Relaxed structures: InGeTe2

In InGeTe2, every In atom was replaced by Al or Bi. Each began in the structure of InGeTe2, and the atoms and the lattice relaxed within its symmetry.

InGeTe2 (R-3m), relaxed in optB86b-vdW (VASP):
{"group": "R-3m", "cell": {"a": 4.321, "c": 21.157}, "sites": [["Ge", "3b", 0, 0, 0.5], ["In", "3a", 0, 0, 0], ["Te", "6c", 0, 0, 0.2458]]}

InGeTe2 (R-3m), relaxed in vdW-DF2 (VASP):
{"group": "R-3m", "cell": {"a": 4.551, "c": 22.381}, "sites": [["Ge", "3b", 0, 0, 0.5], ["In", "3a", 0, 0, 0], ["Te", "6c", 0, 0, 0.2449]]}

InGeTe2 (R-3m), relaxed in SCAN (VASP):
{"group": "R-3m", "cell": {"a": 4.29, "c": 21.048}, "sites": [["Ge", "3b", 0, 0, 0.5], ["In", "3a", 0, 0, 0], ["Te", "6c", 0, 0, 0.2458]]}

InGeTe2 (R-3m), relaxed in HISS (our DFT code):
{"group": "R-3m", "cell": {"a": 4.3, "c": 20.883}, "sites": [["Ge", "3b", 0, 0, 0.5], ["In", "3a", 0, 0, 0], ["Te", "6c", 0, 0, 0.2461]]}

InGeTe2 (R-3m), relaxed in vdW-DF (SIESTA):
{"group": "R-3m", "cell": {"a": 4.496, "c": 22.106}, "sites": [["Ge", "3b", 0, 0, 0.5], ["In", "3a", 0, 0, 0], ["Te", "6c", 0, 0, 0.2455]]}

AlGeTe2 (R-3m), relaxed in PBEsol (our DFT code):
{"group": "R-3m", "cell": {"a": 4.111, "c": 20.346}, "sites": [["Al", "3a", 0, 0, 0], ["Ge", "3b", 0, 0, 0.5], ["Te", "6c", 0, 0, 0.2536]]}

AlGeTe2 (R-3m), relaxed in optB86b-vdW (VASP):
{"group": "R-3m", "cell": {"a": 4.157, "c": 20.64}, "sites": [["Al", "3a", 0, 0, 0], ["Ge", "3b", 0, 0, 0.5], ["Te", "6c", 0, 0, 0.2542]]}

AlGeTe2 (R-3m), relaxed in SCAN (VASP):
{"group": "R-3m", "cell": {"a": 4.129, "c": 20.445}, "sites": [["Al", "3a", 0, 0, 0], ["Ge", "3b", 0, 0, 0.5], ["Te", "6c", 0, 0, 0.2542]]}

AlGeTe2 (R-3m), relaxed in HSE06 (our DFT code):
{"group": "R-3m", "cell": {"a": 4.135, "c": 20.462}, "sites": [["Al", "3a", 0, 0, 0], ["Ge", "3b", 0, 0, 0.5], ["Te", "6c", 0, 0, 0.2539]]}

AlGeTe2 (R-3m), relaxed in vdW-DF (SIESTA):
{"group": "R-3m", "cell": {"a": 4.31, "c": 21.404}, "sites": [["Al", "3a", 0, 0, 0], ["Ge", "3b", 0, 0, 0.5], ["Te", "6c", 0, 0, 0.2547]]}

BiGeTe2 (R-3m), relaxed in r2SCAN (our DFT code):
{"group": "R-3m", "cell": {"a": 4.231, "c": 23.009}, "sites": [["Bi", "3a", 0, 0, 0], ["Ge", "3b", 0, 0, 0.5], ["Te", "6c", 0, 0, 0.242]]}

BiGeTe2 (R-3m), relaxed in optB86b-vdW (VASP):
{"group": "R-3m", "cell": {"a": 4.203, "c": 23.299}, "sites": [["Bi", "3a", 0, 0, 0], ["Ge", "3b", 0, 0, 0.5], ["Te", "6c", 0, 0, 0.2423]]}

BiGeTe2 (R-3m), relaxed in vdW-DF2 (VASP):
{"group": "R-3m", "cell": {"a": 4.498, "c": 23.712}, "sites": [["Bi", "3a", 0, 0, 0], ["Ge", "3b", 0, 0, 0.5], ["Te", "6c", 0, 0, 0.2442]]}

BiGeTe2 (R-3m), relaxed in SCAN (VASP):
{"group": "R-3m", "cell": {"a": 4.213, "c": 22.779}, "sites": [["Bi", "3a", 0, 0, 0], ["Ge", "3b", 0, 0, 0.5], ["Te", "6c", 0, 0, 0.2417]]}

BiGeTe2 (R-3m), relaxed in HISS (our DFT code):
{"group": "R-3m", "cell": {"a": 4.171, "c": 23.149}, "sites": [["Bi", "3a", 0, 0, 0], ["Ge", "3b", 0, 0, 0.5], ["Te", "6c", 0, 0, 0.2422]]}

BiGeTe2 (R-3m), relaxed in HSE06 (our DFT code):
{"group": "R-3m", "cell": {"a": 4.166, "c": 23.298}, "sites": [["Bi", "3a", 0, 0, 0], ["Ge", "3b", 0, 0, 0.5], ["Te", "6c", 0, 0, 0.242]]}

BiGeTe2 (R-3m), relaxed in vdW-DF (SIESTA):
{"group": "R-3m", "cell": {"a": 4.459, "c": 23.377}, "sites": [["Bi", "3a", 0, 0, 0], ["Ge", "3b", 0, 0, 0.5], ["Te", "6c", 0, 0, 0.2437]]}

AlGeTe2 (R-3m), held on the lattice of InGeTe2, relaxed in r2SCAN (our DFT code):
{"group": "R-3m", "cell": {"a": 4.308, "c": 21.158}, "sites": [["Al", "3a", 0, 0, 0], ["Ge", "3b", 0, 0, 0.5], ["Te", "6c", 0, 0, 0.2538]]}

AlGeTe2 (R-3m), held on the lattice of InGeTe2, relaxed in PBEsol (our DFT code):
{"group": "R-3m", "cell": {"a": 4.267, "c": 20.847}, "sites": [["Al", "3a", 0, 0, 0], ["Ge", "3b", 0, 0, 0.5], ["Te", "6c", 0, 0, 0.2534]]}

AlGeTe2 (R-3m), held on the lattice of InGeTe2, relaxed in optB86b-vdW (VASP):
{"group": "R-3m", "cell": {"a": 4.321, "c": 21.163}, "sites": [["Al", "3a", 0, 0, 0], ["Ge", "3b", 0, 0, 0.5], ["Te", "6c", 0, 0, 0.2538]]}

AlGeTe2 (R-3m), held on the lattice of InGeTe2, relaxed in SCAN (VASP):
{"group": "R-3m", "cell": {"a": 4.289, "c": 21.051}, "sites": [["Al", "3a", 0, 0, 0], ["Ge", "3b", 0, 0, 0.5], ["Te", "6c", 0, 0, 0.2539]]}

AlGeTe2 (R-3m), held on the lattice of InGeTe2, relaxed in HSE06 (our DFT code):
{"group": "R-3m", "cell": {"a": 4.313, "c": 20.912}, "sites": [["Al", "3a", 0, 0, 0], ["Ge", "3b", 0, 0, 0.5], ["Te", "6c", 0, 0, 0.2536]]}

AlGeTe2 (R-3m), held on the lattice of InGeTe2, relaxed in vdW-DF (SIESTA):
{"group": "R-3m", "cell": {"a": 4.494, "c": 22.108}, "sites": [["Al", "3a", 0, 0, 0], ["Ge", "3b", 0, 0, 0.5], ["Te", "6c", 0, 0, 0.2538]]}
